Computed properties of PbCdSn2Te4 (Imma)

This crystal was derived from PbCdSn2Se4 (P2/m) by rearranging the Cd and Sn atoms into a pattern of space group Imma, then replacing Se by Te.

How was it computed?
r2SCAN: meta-GGA DFT (VASP), gave the structure
PBEsol: plane-wave DFT (GPAW), relaxed for itself
PET-OMat-S: machine-learned potential, relaxed for itself
LDA: plane-wave DFT (VASP), at the r2SCAN geometry

Computing times, on virtual CPUs of a shared Intel Xeon server
Method | k-points | One run
r2SCAN (VASP) | 5×5×5 | not given
r2SCAN (GPAW) | 5×5×5 | 15 min on 8 CPUs
PBEsol (GPAW) | 5×5×5 | 4.7 min on 8 CPUs
LDA (VASP) | 5×5×5 | not given
mBEEF (VASP) | 5×5×5 | not given
PET-OMat-S | n/a | under 1 s on 1 CPU
One run is the wall time to compute the 16-atom cell from scratch, at fixed geometry with those k-points, plus any analysis of its bands, orbitals and charges, which differs between methods.

The density of states is a broadened average over interpolated bands, and can be 20% or more from the value at the Fermi level itself.

Where are the atoms?
{"space_group": "Imma (No. 74)", "abc_angstrom": [8.945, 9.004, 12.68], "angles": [90, 90, 90], "sites": [["Te", "8i", 0.2417, 0.25, 0.5027], ["Te", "8h", 0, 0.0055, 0.7455], ["Cd", "4b", 0, 0, 0.5], ["Sn", "4a", 0, 0, 0], ["Sn", "4d", 0.25, 0.25, 0.75], ["Pb", "4c", 0.25, 0.25, 0.25]]}

What does the calculation predict?
Formation energy (eV/atom): r2SCAN gives −0.346, PBEsol gives −0.284, PET-OMat-S gives −0.316
Volume per atom (Å³): r2SCAN gives 31.91, PBEsol gives 30.43, PET-OMat-S gives 32.55
Bulk modulus (GPa): PET-OMat-S gives 40
Density of states within 0.4 eV of E_F (states/eV per atom): r2SCAN gives 0.18, PBEsol gives 0.23, LDA gives 0.25

It has no band gap in r2SCAN, and the states at the Fermi level are mainly Te p and Sn s.

What is known of its stability?
At 0 K, PET-OMat-S finds no imaginary vibration at the zone centre.